Relaxed structures: PdGe

Films of PdGe with (010) faces were cut to different thicknesses. Each has the bulk's composition, and bare surfaces. The in-plane lattice was held at the bulk's, and all atoms relaxed.

The (010) surface of PdGe (Pnma), 7.2 Å film, relaxed in PBEsol (GPAW):
16
Lattice="6.197 0 0 0 5.7082 0 0 0 18.3683" pbc="T T F"
Ge 2.694 0.991 6.547
Ge 0.405 3.846 6.547
Pd 5.009 0.033 6.689
Pd 4.286 2.887 6.689
Ge 5.728 1.77 8.3
Pd 1.904 2.792 8.276
Ge 3.567 4.624 8.3
Pd 1.194 5.646 8.276
Pd 5.003 0.062 10.092
Ge 2.63 1.084 10.068
Pd 4.293 2.916 10.092
Ge 0.469 3.938 10.068
Pd 1.911 2.821 11.679
Pd 1.188 5.675 11.679
Ge 5.792 1.863 11.821
Ge 3.503 4.717 11.821
